Sr2EuAu8Sn3 (Pnnm)

The starting structure is that of Sr3Au8Sn3 (Pnnm), with the Sr on one of its sites replaced by Eu.

VASP relaxed the atoms and the lattice in PBE+U, with PBE PAW potentials (Sr_sv, Sn_d, Eu, Au), a 520 eV cutoff, Gaussian smearing of 0.1 eV, U = 6 eV on Eu f and 3×2×6 k-points along the computed cell's own vectors. The spins are collinear and spin–orbit coupling is left out, so no moment has an orbital part. An atom's moment is the part within a sphere round it, so the atoms' moments needn't add up to the cell's. In a test, a search of spin orders like the one below ended with antiparallel spins for three in four known antiferromagnets, and with parallel ones for seven in eight ferromagnets.

Computing times, on virtual CPUs of a shared server
Method | k-points | Work | Runs | Total CPU time
PBE+U (VASP) | 3×2×6 | 1 cell of 28 atoms, relaxed | 4 | 51 h
A total includes any relaxation, mostly from another method's geometry, and further runs for band edges, spin states, other properties or references, whose cells and meshes can differ.

The PBE+U formation energy is against the pure elements, each relaxed by the same method, and has no fitted corrections. In a test on known compounds, such values lay typically 0.05 eV per atom from measured enthalpies, and over 0.18 in one case of ten. It doesn't show whether the crystal is stable against other compounds.

The crystal is orthorhombic, Pnnm (No. 58), with a = 9.757 Å, b = 14.417 Å, c = 4.753 Å. These and the sites are of the conventional cell, and the computed one has 28 atoms.

Element | Site | Position | Spin moment in PBE+U (μB)
Sr | 4g | 0.0062, 0.1954, 0 | 0.00
Sn | 4g | 0.6574, 0.1739, 0 | 0.00
Sn | 2b | 0, 0, 1/2 | 0.00
Eu | 2c | 0, 1/2, 0 | 6.74
Au | 4g | 0.1998, 0.0021, 0 | 0.00
Au | 4g | 0.2794, 0.3727, 0 | 0.00
Au | 4g | 0.2798, 0.6340, 0 | 0.00
Au | 4g | 0.3804, 0.1564, 0 | 0.00

Net spin moment of the 28-atom cell: PBE+U gives 14.12 μB
Formation energy: PBE+U gives −0.562 eV/atom
Volume: PBE+U gives 23.88 Å³ per atom

In PBE+U the state given has parallel spins, and no gap or one of under 0.1 eV. Its spins started with sizes of 7 μB on Eu. The crystal was first relaxed from a start with parallel spins, and one other pattern of signs was then tried at that geometry. The first state is the one given. The other had antiparallel spins that cancel, and lay within 1 meV per atom of Eu of it, above or below. So small a difference leaves the true order open. The relaxation kept the symmetry of the atoms and their starting spins. Any distortions of under 0.02 Å were then averaged out.